Computed properties of ScBi2SbSe6 (Cm)

The starting structure is that of BiSbTe3 (R3m), with Te replaced by Se and half of the Sb replaced by Sc in one ordered arrangement.

HSE06+D3: hybrid DFT (VASP), gave the structure
r2SCAN+D3(BJ): meta-GGA DFT (our DFT code), relaxed for itself
PET-MAD-S 1.6+D3(BJ): machine-learned potential, relaxed for itself

Computing times, on virtual CPUs of a shared AMD EPYC server
Method | k-points | One run
HSE06+D3 (VASP) | 4×2×4 | not given
r2SCAN+D3(BJ) (our DFT code) | 7×4×7 | 1.7 min on 2 CPUs
r2SCAN (VASP) | 7×4×7 | not given
r2SCAN-L (VASP) | 7×4×7 | not given
HISS (our DFT code) | 4×2×4 | 2.3 min on 2 CPUs
PET-MAD-S 1.6+D3(BJ) | n/a | under 1 s on 1 CPU
One run is the wall time to compute the 10-atom cell from scratch, at fixed geometry with those k-points, plus any analysis of its bands, orbitals and charges, which differs between methods. Semilocal runs correct the energies, forces and stresses of HSE06+D3 (VASP) and HISS (our DFT code) for a coarse k-mesh, and a single run's time leaves them out.

Spin-orbit coupling is left out of the properties listed below, though the crystal holds Bi and Sb. HSE06+D3 (VASP): In tests on layered crystals, this functional mostly had a layer's own lattice within 1%, but put the layers 2 to 3% too far apart. The HSE06+D3 k-mesh is coarse, which can put its gap about 0.05 eV off.

The crystal is monoclinic (Cm). Its primitive cell in POSCAR format:
ScBi2SbSe6
1.0
0 4.0122 0
-0.8041 0 6.9978
9.8353 -2.0061 0.0141
Sc Se Sb Bi
1 6 1 2
Direct
0.5905 0.2032 0.181
0.0093 0.0189 0.0186
0.3238 0.1041 0.6477
0.1654 0.3806 0.3309
0.5059 0.4858 0.0118
0.8239 0.6096 0.6479
0.6697 0.9015 0.3394
0.1023 0.6968 0.2046
0.9076 0.2984 0.8151
0.4015 0.801 0.8031

Property | Method and value
Band gap (eV) | HSE06+D3 gives 1.25, r2SCAN+D3(BJ) gives 1.01
Formation energy (eV/atom) | r2SCAN+D3(BJ) gives −0.769, PET-MAD-S 1.6+D3(BJ) gives −0.769
Volume per atom (Å³) | HSE06+D3 gives 27.62, r2SCAN+D3(BJ) gives 27.40, PET-MAD-S 1.6+D3(BJ) gives 27.22
Bulk modulus (GPa) | PET-MAD-S 1.6+D3(BJ) gives 35
Harmonic-mean electron mass (m_e) | HSE06+D3 gives 0.267, r2SCAN+D3(BJ) gives 0.288

In HSE06+D3 the gap is indirect; the valence edge is mainly Se p.

At 0 K, rVV10 in our DFT code finds no imaginary vibration at the zone centre.